Relaxed structures: CoNiO4

Sheets with different numbers of (100) layers were taken from layered CoNiO4, stacked as in the bulk. Indices refer to the conventional cell of the ordered crystal (P2/m). On the hexagonal axes of the simpler crystal in which Co and Ni aren't told apart, (100) is of the type {0001}. Each sheet stands free in vacuum, and its atoms and in-plane lattice relaxed.

A sheet of CoNiO4 (P2/m), 1 layer, spin-polarized, relaxed in PBE+D3(BJ):
6
Lattice="2.8124 0 0 0 4.8754 0 0 0 14.877" pbc="T T F"
O 0 1.634 6.507
O 1.406 4.059 6.496
Ni 0 0 7.439
Co 1.406 2.438 7.439
O 1.406 0.816 8.381
O 0 3.241 8.37

A sheet of CoNiO4 (P2/m), 2 layers, spin-polarized, relaxed in PBE+D3(BJ):
12
Lattice="2.8127 0 0 0 4.8758 0 0 0 19.2189" pbc="T T F"
O 0 1.642 6.471
O 1.406 4.068 6.462
Ni 0 0.008 7.404
Co 1.406 2.446 7.404
O 1.406 0.826 8.342
O 0 3.249 8.333
O 0 1.639 10.886
O 1.406 4.062 10.877
Ni 0 0.004 11.815
Co 1.406 2.442 11.815
O 0 3.246 12.748
O 1.406 0.82 12.757

A sheet of CoNiO4 (P2/m), 3 layers, spin-polarized, relaxed in PBE+D3(BJ):
18
Lattice="2.813 0 0 0 4.8759 0 0 0 23.5609" pbc="T T F"
O 0 1.65 6.449
O 1.406 4.076 6.439
Ni 0 0.016 7.382
Co 1.406 2.454 7.382
O 1.406 0.834 8.32
O 0 3.256 8.311
O 0 1.647 10.85
O 1.406 4.07 10.842
Ni 0 0.012 11.78
Co 1.406 2.45 11.78
O 1.406 0.83 12.719
O 0 3.253 12.711
O 1.406 4.066 15.241
O 0 1.644 15.25
Ni 0 0.008 16.179
Co 1.406 2.446 16.179
O 1.406 0.824 17.122
O 0 3.25 17.112
